Relaxed structures: MgCdSTe

In strained MgCdSTe, one Mg atom in 9 was replaced by Li, Cu or Ga. All runs used one cell of 36 atoms, in which the atoms and the lattice normal to the strained plane relaxed.

MgCdSTe (P3m1), under +1% of biaxial strain in the (0001) plane (on the ordered crystal's own axes), relaxed in PBE (VASP):
{"group": "P3m1", "cell": {"a": 4.427, "c": 7.096}, "sites": [["Cd", "1c", "2/3", "1/3", 0.0239], ["Mg", "1a", 0, 0, 0.4727], ["S", "1a", 0, 0, 0.1272], ["Te", "1c", "2/3", "1/3", 0.6222]]}

Li substituting for Mg in MgCdSTe (P3m1), under +1% of biaxial strain in the (0001) plane (on the ordered crystal's own axes), 1 in 9, relaxed in PBE (VASP):
{"group": "R3m", "cell": {"a": 13.281, "c": 21.343}, "sites": [["Cd", "9b", 0.2179, 0.1089, 0.6751], ["Cd", "9b", 0.2217, 0.4435, 0.0093], ["Cd", "9b", 0.222, 0.444, 0.6742], ["Li", "3a", 0, 0, 0.8179], ["Mg", "3a", 0, 0, 0.1573], ["Mg", "3a", 0, 0, 0.4904], ["Mg", "18c", 0.0038, 0.336, 0.4907], ["S", "3a", 0, 0, 0.0431], ["S", "3a", 0, 0, 0.3757], ["S", "3a", 0, 0, 0.7077], ["S", "18c", 0.001, 0.334, 0.3759], ["Te", "9b", 0.2142, 0.1071, 0.8746], ["Te", "9b", 0.2217, 0.4435, 0.2072], ["Te", "9b", 0.222, 0.4439, 0.8751]]}

Cu substituting for Mg in MgCdSTe (P3m1), under +1% of biaxial strain in the (0001) plane (on the ordered crystal's own axes), 1 in 9, spin-polarized, relaxed in PBE (VASP):
{"group": "R3m", "cell": {"a": 13.281, "c": 21.211}, "sites": [["Cd", "9b", 0.2186, 0.1093, 0.6759], ["Cd", "9b", 0.2214, 0.1107, 0.0068], ["Cd", "9b", 0.2219, 0.4439, 0.009], ["Cu", "3a", 0, 0, 0.8216], ["Mg", "3a", 0, 0, 0.1579], ["Mg", "3a", 0, 0, 0.491], ["Mg", "18c", 0.0031, 0.3364, 0.4909], ["S", "3a", 0, 0, 0.0428], ["S", "3a", 0, 0, 0.3757], ["S", "3a", 0, 0, 0.7133], ["S", "18c", 0.0003, 0.3329, 0.7088], ["Te", "9b", 0.2075, 0.1038, 0.8722], ["Te", "9b", 0.222, 0.4439, 0.2074], ["Te", "9b", 0.222, 0.444, 0.8746]]}

Ga substituting for Mg in MgCdSTe (P3m1), under +1% of biaxial strain in the (0001) plane (on the ordered crystal's own axes), 1 in 9, relaxed in PBE (VASP):
{"group": "R3m", "cell": {"a": 13.281, "c": 21.303}, "sites": [["Cd", "9b", 0.2205, 0.4411, 0.3438], ["Cd", "9b", 0.2207, 0.1104, 0.0099], ["Cd", "9b", 0.2213, 0.1107, 0.3415], ["Ga", "3a", 0, 0, 0.8257], ["Mg", "3a", 0, 0, 0.1564], ["Mg", "3a", 0, 0, 0.4901], ["Mg", "18c", 0.0007, 0.3318, 0.156], ["S", "3a", 0, 0, 0.0414], ["S", "3a", 0, 0, 0.3755], ["S", "3a", 0, 0, 0.7157], ["S", "18c", 0, 0.3345, 0.7082], ["Te", "9b", 0.2153, 0.1076, 0.8719], ["Te", "9b", 0.2213, 0.1107, 0.5419], ["Te", "9b", 0.222, 0.111, 0.2071]]}
